Relaxed structures: Mg4RhNi2Ag

In Mg4RhNi2Ag, every Ni atom was replaced by Cu, Pd, Cd or Hg. Each began in the structure of Mg4RhNi2Ag, and the atoms and the lattice relaxed within its symmetry.

Mg4RhCu2Ag (R-3m), relaxed in PBEsol (VASP):
{"group": "R-3m", "cell": {"a": 4.431, "c": 22.039}, "sites": [["Ag", "3b", 0, 0, 0.5], ["Cu", "6c", 0, 0, 0.2528], ["Mg", "6c", 0, 0, 0.1215], ["Mg", "6c", 0, 0, 0.3723], ["Rh", "3a", 0, 0, 0]]}

Mg4RhCd2Ag (R-3m), relaxed in PBEsol (VASP):
{"group": "R-3m", "cell": {"a": 4.647, "c": 22.879}, "sites": [["Ag", "3b", 0, 0, 0.5], ["Cd", "6c", 0, 0, 0.2519], ["Mg", "6c", 0, 0, 0.1218], ["Mg", "6c", 0, 0, 0.3719], ["Rh", "3a", 0, 0, 0]]}

Mg4RhHg2Ag (R-3m), relaxed in PBEsol (VASP):
{"group": "R-3m", "cell": {"a": 4.642, "c": 22.837}, "sites": [["Ag", "3b", 0, 0, 0.5], ["Hg", "6c", 0, 0, 0.2508], ["Mg", "6c", 0, 0, 0.1214], ["Mg", "6c", 0, 0, 0.3715], ["Rh", "3a", 0, 0, 0]]}

Mg4RhPd2Ag (R-3m), held on the lattice of Mg4RhNi2Ag, relaxed in r2SCAN (VASP):
{"group": "R-3m", "cell": {"a": 4.386, "c": 21.535}, "sites": [["Ag", "3b", 0, 0, 0.5], ["Mg", "6c", 0, 0, 0.1213], ["Mg", "6c", 0, 0, 0.3716], ["Pd", "6c", 0, 0, 0.2485], ["Rh", "3a", 0, 0, 0]]}

Mg4RhPd2Ag (R-3m), held on the lattice of Mg4RhNi2Ag, relaxed in PBEsol (VASP):
{"group": "R-3m", "cell": {"a": 4.379, "c": 21.503}, "sites": [["Ag", "3b", 0, 0, 0.5], ["Mg", "6c", 0, 0, 0.1216], ["Mg", "6c", 0, 0, 0.3718], ["Pd", "6c", 0, 0, 0.2487], ["Rh", "3a", 0, 0, 0]]}
